Crystal record: Cu3AgIn4 (R3)

Cu3AgIn4 was modelled from Au3AgSn4 (R3; itself made from AuSn by substitution) by replacing Sn by In, then replacing Au by Cu.

Method
GPAW relaxed the cell in PBEsol, with GPAW's PBE PAW data sets, plane waves to 600 eV, Gaussian smearing of 0.1 eV. A copy was also relaxed with the machine-learned potential PET-OMat-S.

Computing times, on virtual CPUs of a shared Intel Xeon server
Method | k-points | One run
PBEsol (GPAW) | 7×7×7 | 3.3 min on 2 CPUs
r2SCAN (VASP) | 7×7×7 | not given
PET-OMat-S | n/a | under 1 s on 1 CPU
One run is the wall time to compute the 8-atom cell from scratch, at fixed geometry with those k-points, plus any analysis of its bands, orbitals and charges, which differs between methods.

The density of states is a broadened average over interpolated bands, and can be 20% or more from the value at the Fermi level itself.

Structure
The crystal is trigonal (R3). Its primitive cell in POSCAR format:
Cu3AgIn4
1.0
3.8687 2.2336 2.7104
-3.8687 2.2336 2.7104
0 -4.4672 2.7104
Ag In Cu
1 4 3
Direct
0.3672 0.3672 0.3672
0.3222 0.8344 0.1022
0.7192 0.7192 0.7192
0.1022 0.3222 0.8344
0.8344 0.1022 0.3222
0.587 0.2157 0.852
0.852 0.587 0.2157
0.2157 0.852 0.587

Stability
At 0 K, PET-OMat-S finds almost no stiffness against one strain. In PBEsol it is unstable against its elements.

Properties
Formation energy (eV/atom): PBEsol gives 0.040, PET-OMat-S gives 0.059
Volume per atom (Å³): PBEsol gives 17.57, PET-OMat-S gives 18.61
Density of states at E_F (states/eV per atom): PBEsol gives 0.32

It has no band gap in PBEsol. BLYP in the program VASP has no result, as its relaxation didn't settle in 14 steps.